Relaxed structures from a DFT study of Ir on Hf's site in HfO2 (P21/c)

They can include metastable forms and reference structures, such as a clean host or a free molecule. Learned potentials proposed many of the starting structures, and made any amorphous part.

A periodic cell (Hf23IrO48, net moment 1 μB), relaxed in DD-RSH-CAM:
72
Lattice="5.9776 -5.1817 -5.2301 5.9776 5.1817 -5.2301 3.3847 0 10.4407" pbc="T T T"
O 8.487 0.888 -7.04
Hf 10.175 -0.226 -6.746
Hf 7.276 -2.844 -6.306
Hf 7.311 2.406 -6.315
O 8.99 -1.74 -5.993
O 10.851 1.264 -5.372
O 11.298 -1.275 -5.122
O 6.204 -1.221 -5.112
O 6.229 4.037 -5.079
O 7.987 -3.563 -4.416
O 8.049 1.723 -4.437
Hf 9.764 2.789 -4.162
Hf 9.701 -2.422 -4.138
Hf 6.869 0.226 -3.706
Hf 11.984 0.196 -3.724
O 8.566 -0.89 -3.409
O 5.349 -3.918 -2.771
O 10.419 1.323 -2.759
O 5.319 1.361 -2.729
O 5.772 -1.344 -2.504
O 10.881 -1.343 -2.508
O 5.844 3.874 -2.502
O 7.655 -4.269 -1.88
O 12.718 0.887 -1.861
O 2.513 0.881 -1.838
O 7.622 0.88 -1.826
Hf 4.211 -0.21 -1.539
Hf 9.331 -0.213 -1.541
Hf 14.456 -0.168 -1.537
Hf 6.434 -2.784 -1.103
Hf 6.456 2.373 -1.076
O 3.054 -1.716 -0.795
O 8.151 -1.713 -0.803
O 8.152 3.498 -0.796
O 4.886 1.249 -0.12
O 9.993 1.26 -0.135
O 5.359 -1.269 0.108
O 10.46 -1.255 0.109
O 7.198 -3.498 0.744
O 7.202 1.706 0.777
O 12.298 1.704 0.775
Hf 8.898 -2.379 1.071
Hf 8.903 2.817 1.083
Hf 6.017 0.214 1.511
Hf 11.119 0.213 1.522
Ir 0.947 0.125 1.717
O 2.595 -0.879 1.819
O 7.712 -0.894 1.817
O 12.825 -0.897 1.844
O 7.71 4.294 1.815
O 9.58 -3.859 2.439
O 4.454 1.316 2.485
O 9.569 1.337 2.479
O 4.893 -1.338 2.716
O 10.015 -1.339 2.723
O 10.027 3.856 2.722
O 6.767 0.899 3.377
Hf 3.402 -0.216 3.708
Hf 8.468 -0.207 3.692
Hf 5.583 -2.811 4.132
Hf 5.601 2.389 4.127
O 7.252 -1.67 4.432
O 7.307 3.499 4.432
O 9.01 -3.796 4.966
O 4.035 1.264 5.079
O 9.135 1.303 5.089
O 4.484 -1.254 5.336
O 6.349 1.725 5.994
Hf 8.06 -2.405 6.273
Hf 8.063 2.851 6.289
Hf 5.18 0.222 6.728
O 6.866 -0.885 7.033

A periodic cell (Hf23IrO48, charge -1), relaxed in DD-RSH-CAM:
72
Lattice="5.9776 -5.1817 -5.2301 5.9776 5.1817 -5.2301 3.3847 0 10.4407" pbc="T T T"
O 8.478 0.874 -7.041
Hf 10.194 -0.224 -6.765
Hf 7.285 -2.861 -6.308
Hf 7.31 2.411 -6.32
O 8.999 -1.736 -6.006
O 10.87 1.246 -5.379
O 11.303 -1.281 -5.119
O 6.211 -1.214 -5.117
O 6.207 4.026 -5.117
O 7.984 -3.541 -4.419
O 8.05 1.726 -4.444
Hf 9.688 -2.43 -4.151
Hf 9.779 2.793 -4.168
Hf 6.873 0.227 -3.718
Hf 11.983 0.191 -3.73
O 8.572 -0.886 -3.414
O 5.303 -3.896 -2.769
O 10.415 1.32 -2.764
O 5.321 1.341 -2.747
O 5.792 -1.345 -2.515
O 10.879 -1.344 -2.508
O 5.823 3.828 -2.483
O 2.522 0.869 -1.851
O 12.709 0.874 -1.868
O 7.677 -4.262 -1.805
O 7.626 0.876 -1.834
Hf 4.219 -0.225 -1.554
Hf 9.337 -0.217 -1.544
Hf 14.464 -0.167 -1.544
Hf 6.441 -2.802 -1.122
Hf 6.447 2.361 -1.084
O 3.067 -1.736 -0.821
O 8.155 -1.707 -0.804
O 8.151 3.478 -0.806
O 4.887 1.239 -0.133
O 9.995 1.258 -0.142
O 5.369 -1.271 0.094
O 10.464 -1.256 0.107
O 7.189 -3.48 0.766
O 7.206 1.697 0.773
O 12.3 1.699 0.77
Hf 8.904 -2.386 1.063
Hf 8.903 2.812 1.072
Hf 6.018 0.204 1.506
Hf 11.125 0.211 1.518
O 2.696 -0.899 1.8
O 7.727 -0.891 1.81
O 12.824 -0.9 1.831
Ir 0.974 0.094 1.772
O 7.713 4.29 1.804
O 9.601 -3.878 2.4
O 4.466 1.313 2.472
O 9.571 1.334 2.469
O 10.017 -1.35 2.719
O 4.957 -1.346 2.717
O 10.034 3.848 2.703
O 6.782 0.907 3.364
Hf 3.387 -0.233 3.679
Hf 8.472 -0.216 3.688
Hf 5.596 -2.813 4.125
Hf 5.604 2.385 4.116
O 7.237 -1.647 4.433
O 7.292 3.508 4.423
O 8.957 -3.729 4.858
O 4.053 1.26 5.061
O 9.136 1.3 5.077
O 4.479 -1.259 5.322
O 6.366 1.717 5.979
Hf 8.081 -2.428 6.265
Hf 8.077 2.864 6.274
Hf 5.194 0.215 6.705
O 6.877 -0.899 7.024

A periodic cell (Hf23IrO48, charge -2, net moment 1 μB), relaxed in DD-RSH-CAM:
72
Lattice="5.9776 -5.1817 -5.2301 5.9776 5.1817 -5.2301 3.3847 0 10.4407" pbc="T T T"
O 8.432 0.799 -7.032
Hf 10.264 -0.19 -6.803
Hf 7.362 -2.81 -6.305
Hf 7.324 2.339 -6.34
O 9.035 -1.686 -6.019
O 10.863 1.238 -5.276
O 6.179 3.789 -5.177
O 6.221 -1.279 -5.119
O 11.373 -1.244 -5.096
O 8.072 -3.312 -4.38
O 8.046 1.735 -4.431
Hf 9.815 -2.328 -4.152
Hf 9.774 2.813 -4.155
Hf 4.686 -2.439 -4.094
Hf 6.884 0.192 -3.728
Hf 11.989 0.24 -3.694
O 8.636 -0.831 -3.421
O 5.328 1.254 -2.775
O 10.426 1.35 -2.709
O 5.086 -3.711 -2.558
O 5.836 -1.315 -2.519
O 10.908 -1.317 -2.492
O 5.62 3.682 -2.427
O 2.605 0.949 -1.903
O 7.62 0.865 -1.828
O 12.732 0.867 -1.81
O 7.61 -4.289 -1.62
Hf 4.236 -0.232 -1.558
Hf 14.452 -0.227 -1.557
Hf 9.325 -0.213 -1.526
Hf 6.42 -2.838 -1.107
Hf 6.431 2.361 -1.109
O 3.075 -1.767 -0.848
O 8.16 -1.703 -0.796
O 8.17 3.421 -0.845
O 4.88 1.258 -0.133
O 9.982 1.254 -0.125
O 10.467 -1.26 0.111
O 5.35 -1.245 0.099
Ir 1.167 0.18 0.79
O 7.181 1.722 0.804
O 12.271 1.725 0.793
O 7.156 -3.403 0.869
Hf 8.897 -2.388 1.07
Hf 8.902 2.802 1.055
Hf 6.003 0.205 1.52
Hf 11.123 0.207 1.513
O 2.697 -0.793 1.713
O 7.736 -0.859 1.798
O 12.814 -0.877 1.771
O 7.741 4.32 1.793
O 9.592 -3.881 2.47
O 9.549 1.333 2.468
O 4.47 1.361 2.485
O 10.018 -1.365 2.717
O 4.929 -1.334 2.706
O 10.051 3.837 2.7
O 6.759 0.863 3.398
Hf 3.248 -0.171 3.633
Hf 8.466 -0.244 3.694
Hf 5.571 -2.786 4.136
Hf 5.584 2.366 4.131
O 7.287 -1.724 4.415
O 7.275 3.471 4.411
O 9.053 -3.9 5.06
O 9.143 1.214 5.077
O 4.029 1.26 5.099
O 4.479 -1.262 5.325
O 6.343 1.692 5.978
Hf 8.041 2.803 6.332
Hf 5.161 0.203 6.721
O 6.868 -0.905 7.022

A periodic cell (Hf23IrO48, charge -3), relaxed in DD-RSH-CAM:
72
Lattice="5.9776 -5.1817 -5.2301 5.9776 5.1817 -5.2301 3.3847 0 10.4407" pbc="T T T"
O 8.415 0.783 -7.013
Hf 10.259 -0.192 -6.788
Hf 7.322 2.359 -6.328
Hf 7.388 -2.876 -6.239
O 9.05 -1.689 -6.009
O 10.867 1.234 -5.259
O 6.125 3.717 -5.188
O 6.218 -1.285 -5.106
O 11.389 -1.244 -5.085
O 8.043 1.751 -4.421
O 8.054 -3.247 -4.31
Hf 9.775 2.82 -4.157
Hf 4.69 -2.446 -4.083
Hf 9.79 -2.323 -4.148
Hf 6.883 0.194 -3.733
Hf 12.004 0.234 -3.675
O 8.654 -0.785 -3.424
O 5.341 1.256 -2.775
O 10.429 1.356 -2.701
O 5.068 -3.704 -2.535
O 5.84 -1.312 -2.513
O 10.902 -1.313 -2.482
O 5.609 3.683 -2.415
O 2.668 0.998 -1.971
O 7.617 0.866 -1.818
O 12.74 0.869 -1.803
O 7.596 -4.301 -1.599
Hf 4.229 -0.23 -1.563
Hf 9.323 -0.209 -1.52
Hf 14.505 -0.23 -1.517
Hf 6.417 -2.841 -1.102
Hf 6.426 2.365 -1.107
O 3.116 -1.81 -0.882
O 8.174 3.42 -0.86
O 8.163 -1.709 -0.799
O 4.883 1.257 -0.133
O 9.98 1.251 -0.121
O 10.461 -1.262 0.121
O 5.359 -1.243 0.102
Ir 1.16 0.2 0.619
O 7.188 1.723 0.802
O 12.255 1.729 0.809
O 7.159 -3.404 0.877
Hf 8.907 -2.398 1.081
Hf 8.909 2.811 1.054
Hf 6.009 0.208 1.519
Hf 11.115 0.201 1.532
O 2.695 -0.763 1.643
O 7.735 -0.866 1.794
O 12.804 -0.877 1.785
O 7.755 4.314 1.806
O 9.602 -3.903 2.463
O 9.543 1.338 2.472
O 4.475 1.359 2.479
O 10.006 -1.382 2.723
O 4.925 -1.335 2.699
O 10.081 3.83 2.685
O 6.769 0.866 3.387
Hf 3.23 -0.167 3.591
Hf 8.479 -0.26 3.701
Hf 5.577 -2.793 4.14
Hf 5.59 2.365 4.123
O 7.273 -1.712 4.422
O 7.242 3.494 4.419
O 8.974 -3.867 5.051
O 9.145 1.188 5.079
O 4.023 1.257 5.086
O 4.475 -1.261 5.313
O 6.346 1.679 5.947
Hf 8.027 2.807 6.339
Hf 5.165 0.204 6.709
O 6.874 -0.902 7.015

A periodic cell (Hf23IrO48, charge +1, net moment 2 μB), relaxed in DD-RSH-CAM:
72
Lattice="5.9776 -5.1817 -5.2301 5.9776 5.1817 -5.2301 3.3847 0 10.4407" pbc="T T T"
O 8.5 0.898 -7.049
Hf 10.159 -0.241 -6.739
Hf 7.321 2.401 -6.317
O 8.976 -1.749 -5.961
O 10.846 1.268 -5.385
O 11.291 -1.278 -5.118
O 6.201 -1.22 -5.119
O 6.258 4.067 -5.033
O 7.918 -3.622 -4.372
O 8.062 1.7 -4.445
Hf 9.771 2.762 -4.173
Hf 9.753 -2.401 -4.121
Hf 6.869 0.222 -3.704
Hf 12.001 0.199 -3.728
O 8.552 -0.927 -3.401
O 5.39 -3.92 -2.808
O 10.422 1.307 -2.767
O 5.326 1.378 -2.721
O 10.887 -1.353 -2.521
O 5.76 -1.342 -2.506
O 5.876 3.915 -2.498
O 7.629 -4.314 -1.87
O 12.722 0.889 -1.869
O 2.502 0.894 -1.816
O 7.627 0.873 -1.828
Hf 4.202 -0.202 -1.535
Hf 9.337 -0.217 -1.543
Hf 14.453 -0.164 -1.537
Hf 6.426 -2.765 -1.097
Hf 6.471 2.37 -1.074
O 3.051 -1.705 -0.78
O 8.153 -1.725 -0.812
O 8.161 3.491 -0.794
O 4.875 1.251 -0.11
O 9.995 1.26 -0.137
O 5.362 -1.274 0.106
O 10.462 -1.254 0.102
O 7.198 -3.496 0.735
O 7.198 1.705 0.775
O 12.304 1.699 0.766
Hf 8.895 -2.375 1.064
Hf 8.906 2.812 1.091
Hf 6.012 0.214 1.51
Hf 11.124 0.214 1.513
Ir 0.967 0.147 1.716
O 2.537 -0.902 1.826
O 7.707 -0.893 1.815
O 7.717 4.295 1.816
O 12.825 -0.909 1.863
O 9.575 -3.85 2.436
O 4.432 1.307 2.487
O 9.577 1.333 2.478
O 4.865 -1.346 2.708
O 10.012 -1.332 2.716
O 10.025 3.858 2.739
O 6.759 0.901 3.373
Hf 3.419 -0.223 3.733
Hf 8.463 -0.193 3.688
Hf 5.581 -2.818 4.129
Hf 10.631 -2.818 4.097
Hf 5.606 2.391 4.136
O 7.246 -1.662 4.43
O 7.324 3.499 4.441
O 9.016 -3.788 4.958
O 4.039 1.26 5.082
O 9.138 1.314 5.091
O 4.488 -1.254 5.343
O 6.353 1.727 6
Hf 8.045 -2.388 6.26
Hf 8.062 2.848 6.296
Hf 5.176 0.225 6.738
O 6.859 -0.878 7.041

A periodic cell (Hf23IrO48, charge +2, net moment 1 μB), relaxed in DD-RSH-CAM:
72
Lattice="5.9776 -5.1817 -5.2301 5.9776 5.1817 -5.2301 3.3847 0 10.4407" pbc="T T T"
O 8.512 0.901 -7.069
Hf 10.172 -0.227 -6.752
Hf 7.289 -2.773 -6.35
Hf 7.332 2.375 -6.325
O 8.996 -1.745 -5.973
O 10.845 1.287 -5.378
O 6.207 -1.28 -5.113
O 11.318 -1.255 -5.134
O 6.276 3.999 -5.054
O 8.075 1.675 -4.46
O 7.982 -3.617 -4.406
Hf 9.749 2.776 -4.176
Hf 9.83 -2.363 -4.118
Hf 6.878 0.21 -3.704
Hf 12.013 0.218 -3.72
O 8.558 -0.95 -3.401
O 5.366 -3.897 -2.782
O 10.448 1.32 -2.762
O 5.331 1.383 -2.718
O 5.843 3.955 -2.553
O 5.744 -1.329 -2.501
O 10.909 -1.339 -2.522
O 7.578 -4.286 -1.974
O 12.762 0.903 -1.852
O 2.499 0.905 -1.802
O 7.64 0.885 -1.85
Hf 14.443 -0.225 -1.555
Hf 4.206 -0.183 -1.519
Hf 9.34 -0.215 -1.545
Hf 6.427 -2.747 -1.085
Hf 6.48 2.385 -1.098
O 3.052 -1.704 -0.788
O 8.15 -1.709 -0.801
O 8.15 3.511 -0.805
O 4.875 1.27 -0.108
O 10.002 1.264 -0.146
O 5.355 -1.259 0.112
O 10.459 -1.259 0.096
O 7.221 -3.515 0.712
O 7.199 1.706 0.754
O 12.308 1.704 0.76
Hf 8.894 -2.37 1.07
Hf 8.913 2.803 1.072
Hf 6.019 0.221 1.511
Hf 11.127 0.212 1.501
Ir 0.877 0.232 1.563
O 2.437 -0.858 1.788
O 7.698 -0.903 1.823
O 7.722 4.283 1.827
O 12.817 -0.915 1.852
O 9.543 -3.832 2.525
O 4.439 1.332 2.493
O 9.575 1.326 2.473
O 4.805 -1.325 2.695
O 10.028 -1.324 2.714
O 10.027 3.849 2.731
O 6.751 0.881 3.385
Hf 3.366 -0.194 3.702
Hf 8.465 -0.195 3.681
Hf 5.572 -2.805 4.121
Hf 5.595 2.379 4.147
O 7.299 -1.719 4.426
O 7.33 3.466 4.439
O 4.008 1.258 5.102
O 9.145 1.279 5.095
O 9.2 -4.007 5.245
O 4.487 -1.249 5.331
O 6.324 1.719 6.014
Hf 7.998 -2.343 6.3
Hf 8.043 2.821 6.306
Hf 5.141 0.222 6.751
O 6.842 -0.86 7.044

A periodic cell (Hf23IrO48, charge +1, net moment 2 μB), relaxed in HSE06:
72
Lattice="5.9776 -5.1817 -5.2301 5.9776 5.1817 -5.2301 3.3847 0 10.4407" pbc="T T T"
O 8.492 0.894 -7.039
Hf 10.155 -0.243 -6.738
Hf 7.315 2.398 -6.317
O 8.98 -1.755 -5.973
O 10.838 1.266 -5.384
O 11.302 -1.275 -5.123
O 6.212 -1.218 -5.122
O 6.258 4.067 -5.036
O 7.921 -3.606 -4.371
O 8.056 1.707 -4.434
Hf 9.777 2.762 -4.17
Hf 9.758 -2.394 -4.123
Hf 6.863 0.224 -3.703
Hf 11.997 0.202 -3.726
O 8.557 -0.919 -3.411
O 5.374 -3.919 -2.801
O 10.413 1.308 -2.763
O 5.317 1.382 -2.718
O 10.896 -1.355 -2.525
O 5.768 -1.344 -2.509
O 5.878 3.907 -2.499
O 12.716 0.881 -1.859
O 7.63 -4.32 -1.847
O 2.497 0.886 -1.805
O 7.622 0.866 -1.818
Hf 4.207 -0.203 -1.537
Hf 9.34 -0.218 -1.542
Hf 14.455 -0.164 -1.539
Hf 6.425 -2.765 -1.099
Hf 6.466 2.363 -1.072
O 3.054 -1.71 -0.787
O 8.161 -1.733 -0.824
O 8.164 3.483 -0.806
O 4.864 1.248 -0.104
O 9.987 1.26 -0.136
O 5.369 -1.272 0.104
O 10.471 -1.253 0.098
O 7.193 -3.49 0.744
O 7.193 1.713 0.786
O 12.3 1.704 0.778
Hf 8.897 -2.371 1.065
Hf 8.91 2.814 1.091
Hf 6.014 0.214 1.51
Hf 11.118 0.217 1.511
Ir 0.969 0.153 1.716
O 2.553 -0.903 1.82
O 7.713 -0.887 1.805
O 7.721 4.302 1.804
O 12.827 -0.904 1.853
O 9.569 -3.85 2.435
O 4.425 1.308 2.489
O 9.567 1.333 2.482
O 4.877 -1.347 2.705
O 10.022 -1.333 2.712
O 10.033 3.857 2.738
O 6.754 0.896 3.383
Hf 3.427 -0.228 3.736
Hf 8.464 -0.198 3.689
Hf 5.582 -2.819 4.129
Hf 10.626 -2.819 4.093
Hf 5.607 2.392 4.136
O 7.249 -1.666 4.422
O 7.33 3.494 4.43
O 9.002 -3.785 4.953
O 4.033 1.261 5.085
O 9.129 1.312 5.094
O 4.498 -1.255 5.343
O 6.344 1.731 6.009
Hf 8.048 -2.386 6.259
Hf 8.059 2.845 6.294
Hf 5.176 0.224 6.738
O 6.864 -0.873 7.033
